Relaxed structures: Ge3Si3N8

In Ge3Si3N8, every Ge atom was replaced by C or Pb. Each began in the structure of Ge3Si3N8, and the atoms and the lattice relaxed within its symmetry.

Ge3Si3N8 (P-6), relaxed in r2SCAN (VASP):
{"group": "P-6", "cell": {"a": 7.823, "c": 2.991}, "sites": [["Ge", "3j", 0.399, 0.2286, 0], ["N", "1d", "1/3", "2/3", 0.5], ["N", "1e", "2/3", "1/3", 0], ["N", "3j", 0.0408, 0.3455, 0], ["N", "3k", 0.3149, 0.2976, 0.5], ["Si", "3k", 0.1757, 0.4133, 0.5]]}

Ge3Si3N8 (P-6), relaxed in GAM (VASP):
{"group": "P-6", "cell": {"a": 7.85, "c": 3.004}, "sites": [["Ge", "3j", 0.3982, 0.2262, 0], ["N", "1d", "1/3", "2/3", 0.5], ["N", "1e", "2/3", "1/3", 0], ["N", "3j", 0.0441, 0.3453, 0], ["N", "3k", 0.3158, 0.2969, 0.5], ["Si", "3k", 0.1782, 0.4131, 0.5]]}

Ge3Si3N8 (P-6), relaxed in WC (GPAW):
{"group": "P-6", "cell": {"a": 7.865, "c": 3.006}, "sites": [["Ge", "3j", 0.399, 0.2305, 0], ["N", "1d", "1/3", "2/3", 0.5], ["N", "1e", "2/3", "1/3", 0], ["N", "3j", 0.0389, 0.3468, 0], ["N", "3k", 0.3124, 0.2975, 0.5], ["Si", "3k", 0.1736, 0.4139, 0.5]]}

Ge3Si3N8 (P-6), relaxed in HSE06 (VASP):
{"group": "P-6", "cell": {"a": 7.806, "c": 2.986}, "sites": [["Ge", "3j", 0.3993, 0.2288, 0], ["N", "1d", "1/3", "2/3", 0.5], ["N", "1e", "2/3", "1/3", 0], ["N", "3j", 0.0405, 0.3442, 0], ["N", "3k", 0.3162, 0.2981, 0.5], ["Si", "3k", 0.1759, 0.413, 0.5]]}

C3Si3N8 (P-6), relaxed in r2SCAN (VASP):
{"group": "P-6", "cell": {"a": 7.044, "c": 2.67}, "sites": [["C", "3j", 0.4256, 0.2367, 0], ["N", "1d", "1/3", "2/3", 0.5], ["N", "1e", "2/3", "1/3", 0], ["N", "3j", 0.3036, 0.0021, 0], ["N", "3k", 0.3618, 0.3105, 0.5], ["Si", "3k", 0.165, 0.3907, 0.5]]}

C3Si3N8 (P-6), relaxed in WC (GPAW):
{"group": "P-6", "cell": {"a": 7.056, "c": 2.665}, "sites": [["C", "3j", 0.4273, 0.2404, 0], ["N", "1d", "1/3", "2/3", 0.5], ["N", "1e", "2/3", "1/3", 0], ["N", "3j", 0.3021, 0.0068, 0], ["N", "3k", 0.367, 0.3163, 0.5], ["Si", "3k", 0.163, 0.3897, 0.5]]}

C3Si3N8 (P-6), relaxed in HSE06 (VASP):
{"group": "P-6", "cell": {"a": 7.023, "c": 2.653}, "sites": [["C", "3j", 0.4261, 0.2382, 0], ["N", "1d", "1/3", "2/3", 0.5], ["N", "1e", "2/3", "1/3", 0], ["N", "3j", 0.3036, 0.0033, 0], ["N", "3k", 0.3629, 0.3109, 0.5], ["Si", "3k", 0.1648, 0.3905, 0.5]]}

Pb3Si3N8 (P-6), unstable to distortion according to a learned potential, relaxed in r2SCAN (VASP):
{"group": "P-6", "cell": {"a": 8.364, "c": 3.19}, "sites": [["N", "1d", "1/3", "2/3", 0.5], ["N", "1e", "2/3", "1/3", 0], ["N", "3j", 0.0489, 0.3929, 0], ["N", "3k", 0.0355, 0.7565, 0.5], ["Pb", "3j", 0.3789, 0.2348, 0], ["Si", "3k", 0.1654, 0.434, 0.5]]}

Pb3Si3N8 (P-6), unstable to distortion according to a learned potential, relaxed in GAM (VASP):
{"group": "P-6", "cell": {"a": 8.495, "c": 3.226}, "sites": [["N", "1d", "1/3", "2/3", 0.5], ["N", "1e", "2/3", "1/3", 0], ["N", "3j", 0.0592, 0.3918, 0], ["N", "3k", 0.0312, 0.7459, 0.5], ["Pb", "3j", 0.3768, 0.226, 0], ["Si", "3k", 0.174, 0.4346, 0.5]]}

Pb3Si3N8 (P-6), unstable to distortion according to a learned potential, relaxed in WC (GPAW):
{"group": "P-6", "cell": {"a": 8.342, "c": 3.192}, "sites": [["N", "1d", "1/3", "2/3", 0.5], ["N", "1e", "2/3", "1/3", 0], ["N", "3j", 0.0438, 0.3921, 0], ["N", "3k", 0.0365, 0.761, 0.5], ["Pb", "3j", 0.3804, 0.24, 0], ["Si", "3k", 0.1617, 0.4332, 0.5]]}

Pb3Si3N8 (P-6), held on the lattice of Ge3Si3N8, relaxed in r2SCAN (VASP):
{"group": "P-6", "cell": {"a": 7.824, "c": 2.991}, "sites": [["N", "1d", "1/3", "2/3", 0.5], ["N", "1e", "2/3", "1/3", 0], ["N", "3j", 0.0289, 0.4079, 0], ["N", "3k", 0.052, 0.8088, 0.5], ["Pb", "3j", 0.3752, 0.2521, 0], ["Si", "3k", 0.1469, 0.4328, 0.5]]}

Pb3Si3N8 (P-6), held on the lattice of Ge3Si3N8, relaxed in PBEsol (VASP):
{"group": "P-6", "cell": {"a": 7.833, "c": 2.994}, "sites": [["N", "1d", "1/3", "2/3", 0.5], ["N", "1e", "2/3", "1/3", 0], ["N", "3j", 0.0271, 0.4069, 0], ["N", "3k", 0.0511, 0.8112, 0.5], ["Pb", "3j", 0.376, 0.2545, 0], ["Si", "3k", 0.1462, 0.4318, 0.5]]}

Pb3Si3N8 (P-6), held on the lattice of Ge3Si3N8, relaxed in WC (GPAW):
{"group": "P-6", "cell": {"a": 7.865, "c": 3.006}, "sites": [["N", "1d", "1/3", "2/3", 0.5], ["N", "1e", "2/3", "1/3", 0], ["N", "3j", 0.0267, 0.4052, 0], ["N", "3k", 0.0493, 0.8078, 0.5], ["Pb", "3j", 0.3773, 0.2551, 0], ["Si", "3k", 0.1466, 0.4313, 0.5]]}

Pb3Si3N8 (P-6), held on the lattice of Ge3Si3N8, relaxed in HSE06 (VASP):
{"group": "P-6", "cell": {"a": 7.806, "c": 2.985}, "sites": [["N", "1d", "1/3", "2/3", 0.5], ["N", "1e", "2/3", "1/3", 0], ["N", "3j", 0.0281, 0.405, 0], ["N", "3k", 0.0486, 0.8026, 0.5], ["Pb", "3j", 0.3773, 0.253, 0], ["Si", "3k", 0.1475, 0.432, 0.5]]}
